Hexagonal ErCo4B from first principles

The starting structure is Materials Project mp-1103089.

Method
VASP relaxed the atoms and the lattice in PBE, with PBE PAW potentials (B, Co, Er_3), a 520 eV cutoff, Gaussian smearing of 0.1 eV and 6×6×4 k-points along the computed cell's own vectors. The spins are collinear and spin–orbit coupling is left out, so no moment has an orbital part. An atom's moment is the part within a sphere round it, so the atoms' moments needn't add up to the cell's. In a test, such moments on V to Ni lay typically 0.2 to 0.4 μB from measured ordered moments. In a test, a search of spin orders like the one below ended with antiparallel spins for three in four known antiferromagnets, and with parallel ones for seven in eight ferromagnets.

Computing times, on virtual CPUs of a shared Intel Xeon server
Method | k-points | Work | Runs | Total CPU time
PBE (VASP) | 6×6×4 | 1 cell of 12 atoms, relaxed | 9 | 8.8 h
A total includes any relaxation, mostly from another method's geometry, and further runs for band edges, spin states, other properties or references, whose cells and meshes can differ.

The 4f electrons of Er are frozen in the core, as in Er³⁺, so no computed moment includes theirs. By Hund's rules the free ion has 9 μB, from spin and orbit together, and a crystal's field can lower that. The PBE formation energy is against the pure elements, each relaxed by the same method, and has no fitted corrections. In a test on known compounds, such values lay typically 0.05 eV per atom from measured enthalpies, and over 0.18 in one case of ten. It doesn't show whether the crystal is stable against other compounds.

Results
Net spin moment of the 12-atom cell, without the 4f electrons of Er: PBE gives 7.56 μB
Formation energy: PBE gives −0.319 eV/atom
Volume: PBE gives 12.17 Å³ per atom

In PBE the state given has parallel spins, and no gap or one of under 0.1 eV. Its spins started with sizes of 2.5 μB on Co. The crystal was first relaxed from a start with parallel spins, and two other patterns of signs were then tried at that geometry. The first state is the one given. The nearest other had antiparallel spins that cancel, and lay 20 meV per atom of Co above it. An order that wasn't tried may lie lower. The relaxation kept the symmetry of the atoms and their starting spins. Any distortions of under 0.02 Å were then averaged out.

Structure
The crystal is hexagonal (P6/mmm). Its 12-atom cell in JSON:
{"lattice_angstrom": [[4.9764, 0.0, 0.0], [-2.4882, 4.3097, 0.0], [0.0, 0.0, 6.8118]], "species": ["B", "B", "Co", "Co", "Co", "Co", "Co", "Co", "Co", "Co", "Er", "Er"], "fractional": [[0.6667, 0.3333, 0.5], [0.3333, 0.6667, 0.5], [0.6667, 0.3333, 0.0], [0.3333, 0.6667, 0.0], [0.5, 0.5, 0.7124], [0.5, 0.0, 0.7124], [0.0, 0.5, 0.7124], [0.5, 0.5, 0.2876], [0.5, 0.0, 0.2876], [0.0, 0.5, 0.2876], [0.0, 0.0, 0.0], [0.0, 0.0, 0.5]]}

Spin moments in μB, without the 4f electrons of Er, in the same order of atoms:
PBE: −0.04 −0.04 1.65 1.65 0.82 0.82 0.82 0.82 0.82 0.82 −0.23 −0.24